Relaxed structures: LuAuGe

In LuAuGe, every Au atom was replaced by Pd or Cd. Each began in the structure of LuAuGe, and the atoms and the lattice relaxed within its symmetry.

LuCdGe (P63/mmc), held on the lattice of LuAuGe, relaxed in PBEsol:
{"group": "P6_3/mmc", "cell": {"a": 4.382, "c": 7.02}, "sites": [["Cd", "2c", "1/3", "2/3", 0.25], ["Ge", "2d", "1/3", "2/3", 0.75], ["Lu", "2a", 0, 0, 0]]}
